In2Al2GaAs4Sb (Imm2)

This crystal was built from In2Ga3As4Sb (Imm2; itself made from GaAs by substitution) by replacing 66.7% of the Ga by Al in an ordered pattern.

Method
Structure relaxed by HSE06 in the program VASP. Relaxed separately: r2SCAN (VASP) and the machine-learned potential PET-OMat-S+D3(BJ).

Computing times, on virtual CPUs of a shared Intel Xeon server
Method | k-points | One run
HSE06 (VASP) | 3×3×3 | 6 min on 8 CPUs
r2SCAN (VASP) | 6×6×6 | 4.6 min on 2 CPUs
mBJ (VASP) | 6×6×6 | 3.9 min on 2 CPUs
mTASK (VASP) | 6×6×6 | 19 min on 2 CPUs
B1WC (VASP) | 3×3×3 | 1.9 min on 12 CPUs
PET-OMat-S+D3(BJ) | n/a | under 1 s on 1 CPU
One run is the wall time to compute the 10-atom cell from scratch, at fixed geometry with those k-points, plus any analysis of its bands, orbitals and charges, which differs between methods. Semilocal runs correct the energies, forces and stresses of HSE06 (VASP) for a coarse k-mesh, and a single run's time leaves them out.

Spin-orbit coupling is left out of the properties listed below, though the crystal holds Sb. The HSE06 k-mesh is coarse, which can put its gap about 0.1 eV off.

Structure
{"space_group": "Imm2 (No. 44)", "abc_angstrom": [4.196, 21.003, 5.935], "angles": [90, 90, 90], "sites": [["Al", "4d", 0, 0.1014, 0.994], ["Ga", "2b", 0, 0.5, 0.0302], ["As", "4d", 0, 0.1974, 0.2264], ["As", "4d", 0, 0.403, 0.2666], ["In", "4d", 0, 0.3041, 0.9909], ["Sb", "2a", 0, 0, 0.2639]]}

Stability
At 0 K, PET-OMat-S+D3(BJ) finds no imaginary vibration in a supercell of 80 atoms. Its HSE06 energy of mixing from In2Ga3As4Sb and In2Al3As4Sb in the Imm2 structure is −4 meV/atom.

Properties
Band gap (eV): HSE06 gives 1.28, r2SCAN gives 0.94
Formation energy (eV/atom): HSE06 gives −0.427, r2SCAN gives −0.427, PET-OMat-S+D3(BJ) gives −0.224
Volume per atom (Å³): HSE06 gives 26.15, r2SCAN gives 26.19, PET-OMat-S+D3(BJ) gives 26.16
Bulk modulus (GPa): PET-OMat-S+D3(BJ) gives 60

In HSE06 the gap is direct; the valence edge is mainly Sb p and As p; the conduction edge is mainly As s and In s. WC in the program GPAW disagrees on the band gap, giving 0.40 eV. Local-orbital PBEsol in the program GPAW disagrees on the band gap, giving 0.44 eV. The tight-binding model GFN1-xTB has no result, as it failed a test of convergence.